BaCoNiAs2 (I-4m2)

The starting structure is that of BaNi2As2 (I4/mmm), with 1/2 of the Ni replaced by Co in one ordered arrangement.

Structure relaxed by PBEsol in the program Quantum ESPRESSO. Relaxed separately: the machine-learned potential SevenNet-l3i5.

Computing times, on virtual CPUs of a shared server
Method | k-points | One run
PBEsol (Quantum ESPRESSO) | 10×10×10 | 2.4 min on 8 CPUs
SevenNet-l3i5 | n/a | under 1 s on 1 CPU
One run is the wall time to compute the 5-atom cell from scratch, at fixed geometry with those k-points, plus any analysis of its bands, orbitals and charges, which differs between methods.

The density of states is a broadened average over interpolated bands, and can be 20% or more from the value at the Fermi level itself. The spins were started parallel, and another order may lie lower.

The crystal is tetragonal (I-4m2). Its primitive cell in POSCAR format:
BaCoNiAs2
1.0
0 -3.9448 0
-3.9448 0 0
1.9724 -1.9724 -6.1612
Co Ni As Ba
1 1 2 1
Direct
0.75 0.75 0.5
0.25 0.25 0.5
0.3495 0.6505 0.301
0.6505 0.3495 0.699
0 0 0

Property | PBEsol | SevenNet-l3i5
Formation energy (eV/atom) | −0.623 | −0.646
Spin moment per atom (μB) | 0.19 | n/a
Volume per atom (Å³) | 19.17 | 20.34
Bulk modulus (GPa) | n/a | 61
Density of states at E_F (states/eV per atom) | 0.95 | n/a

It has no band gap in PBEsol.

At 0 K, SevenNet-l3i5 finds no imaginary vibration in a supercell of 40 atoms.